Relaxed structures: Sc5Fe

Films of Sc5Fe were cut with (100) or (110) faces. Each has the bulk's composition, and bare surfaces. The in-plane lattice was held at the bulk's, and all atoms relaxed.

Sc5Fe (C2/m), relaxed in PBEsol:
{"group": "C2/m", "cell": {"a": 10.991, "b": 3.203, "c": 7.591, "beta": 111.92}, "sites": [["Fe", "2c", 0, 0, 0.5], ["Sc", "2a", 0, 0, 0], ["Sc", "4i", 0.1317, 0.5, 0.3698], ["Sc", "4i", 0.1634, 0.5, 0.7827]]}

Sc5Fe (C2/m), relaxed in r2SCAN+rVV10:
{"group": "C2/m", "cell": {"a": 11.104, "b": 3.24, "c": 7.697, "beta": 111.96}, "sites": [["Fe", "2c", 0, 0, 0.5], ["Sc", "2a", 0, 0, 0], ["Sc", "4i", 0.132, 0.5, 0.3703], ["Sc", "4i", 0.163, 0.5, 0.7808]]}

The (100) surface of Sc5Fe (C2/m), 15.3 Å film, relaxed in r2SCAN:
18
Lattice="3.2481 0 0 0 7.7291 0 0 0 26.5298" pbc="T T F"
Sc 0 0.22 6.538
Sc 0 3.351 6.655
Fe 1.624 1.791 7.968
Sc 1.624 5.646 8.257
Sc 0 0.246 9.478
Sc 0 3.255 9.719
Sc 1.624 5.929 11.582
Sc 1.624 1.231 11.905
Sc 0 3.552 13.265
Fe 0 7.416 13.265
Sc 1.624 5.873 14.625
Sc 1.624 1.175 14.948
Sc 0 3.849 16.811
Sc 0 6.858 17.051
Sc 1.624 1.457 18.272
Fe 1.624 5.312 18.561
Sc 0 3.753 19.874
Sc 0 6.884 19.992

The (100) surface of Sc5Fe (C2/m), 15.3 Å film, relaxed in PBEsol:
18
Lattice="3.203 0 0 0 7.5909 0 0 0 26.5298" pbc="T T F"
Sc 0 0.199 6.619
Sc 0 3.281 6.728
Fe 1.602 1.755 8.033
Sc 1.602 5.532 8.324
Sc 0 0.228 9.535
Sc 0 3.202 9.765
Sc 1.602 5.801 11.589
Sc 1.602 1.213 11.936
Sc 0 3.488 13.265
Fe 0 7.284 13.265
Sc 1.602 5.764 14.594
Sc 1.602 1.176 14.94
Sc 0 3.775 16.765
Sc 0 6.748 16.995
Sc 1.602 1.444 18.206
Fe 1.602 5.222 18.497
Sc 0 3.696 19.802
Sc 0 6.778 19.911

The (100) surface of Sc5Fe (C2/m), 15.3 Å film, relaxed in r2SCAN+rVV10:
18
Lattice="3.2393 0 0 0 7.6979 0 0 0 26.5298" pbc="T T F"
Sc 0 0.214 6.552
Sc 0 3.342 6.667
Fe 1.62 1.786 7.985
Sc 1.62 5.624 8.274
Sc 0 0.245 9.491
Sc 0 3.245 9.731
Sc 1.62 5.902 11.585
Sc 1.62 1.229 11.907
Sc 0 3.538 13.265
Fe 0 7.387 13.265
Sc 1.62 5.846 14.623
Sc 1.62 1.174 14.945
Sc 0 3.83 16.799
Sc 0 6.831 17.039
Sc 1.62 1.451 18.256
Fe 1.62 5.29 18.545
Sc 0 3.733 19.862
Sc 0 6.861 19.978

The (110) surface of Sc5Fe (C2/m), 12.2 Å film, relaxed in r2SCAN:
24
Lattice="7.7291 0.0035 0 -2.0861 5.4164 0 0 0 24.4181" pbc="T T F"
Sc 0.858 4.766 6.453
Sc 5.488 1.598 6.841
Sc 5.312 4.728 7.636
Fe 2.425 4.934 7.872
Sc 3.187 2.549 8.592
Sc 0.175 2.361 8.656
Sc 0.251 5.254 9.481
Sc 5.457 0.281 9.885
Fe 1.811 3.47 10.628
Sc 5.602 3.518 10.613
Sc 0.3 1.396 11.621
Sc 3.293 1.711 11.837
Sc 0.262 4.261 12.581
Sc 3.255 4.575 12.797
Fe 1.744 2.501 13.79
Sc 5.682 2.456 13.806
Sc 0.184 0.273 14.533
Sc 3.303 0.717 14.937
Sc 0.368 3.422 15.826
Sc 3.379 3.611 15.762
Fe 1.129 1.038 16.546
Sc 5.972 1.247 16.783
Sc 5.796 4.377 17.578
Sc 2.697 1.206 17.965

The (110) surface of Sc5Fe (C2/m), 12.2 Å film, relaxed in PBEsol:
24
Lattice="7.5909 0.0001 0 -2.0512 5.3441 0 0 0 24.4181" pbc="T T F"
Sc 0.773 4.699 6.509
Sc 5.396 1.505 6.807
Sc 5.218 4.59 7.717
Fe 2.339 4.871 7.937
Sc 3.141 2.49 8.589
Sc 0.143 2.32 8.699
Sc 0.218 5.18 9.529
Sc 5.367 0.289 9.907
Fe 1.758 3.398 10.609
Sc 5.498 3.461 10.661
Sc 0.269 1.366 11.638
Sc 3.224 1.701 11.835
Sc 0.265 4.188 12.583
Sc 3.219 4.523 12.78
Sc 5.582 2.428 13.757
Fe 1.73 2.491 13.809
Sc 0.173 0.256 14.511
Sc 3.271 0.709 14.889
Sc 3.346 3.569 15.719
Sc 0.348 3.399 15.829
Fe 1.15 1.018 16.482
Sc 5.861 1.299 16.701
Sc 5.683 4.384 17.611
Sc 2.715 1.19 17.909

The (110) surface of Sc5Fe (C2/m), 12.2 Å film, relaxed in r2SCAN+rVV10:
24
Lattice="7.6979 0.0011 0 -2.0794 5.398 0 0 0 24.4181" pbc="T T F"
Sc 0.856 4.723 6.461
Sc 5.471 1.584 6.812
Sc 5.29 4.698 7.646
Fe 2.416 4.919 7.897
Sc 3.176 2.529 8.582
Sc 0.161 2.352 8.669
Sc 0.241 5.237 9.488
Sc 5.437 0.286 9.894
Fe 1.805 3.458 10.629
Sc 5.576 3.513 10.625
Sc 0.294 1.39 11.625
Sc 3.279 1.701 11.834
Sc 0.259 4.248 12.584
Sc 3.244 4.559 12.793
Sc 5.661 2.437 13.793
Fe 1.734 2.491 13.789
Sc 0.181 0.265 14.524
Sc 3.297 0.712 14.93
Sc 3.378 3.597 15.749
Sc 0.362 3.421 15.836
Fe 1.122 1.03 16.521
Sc 5.946 1.252 16.772
Sc 5.765 4.366 17.607
Sc 2.683 1.226 17.957
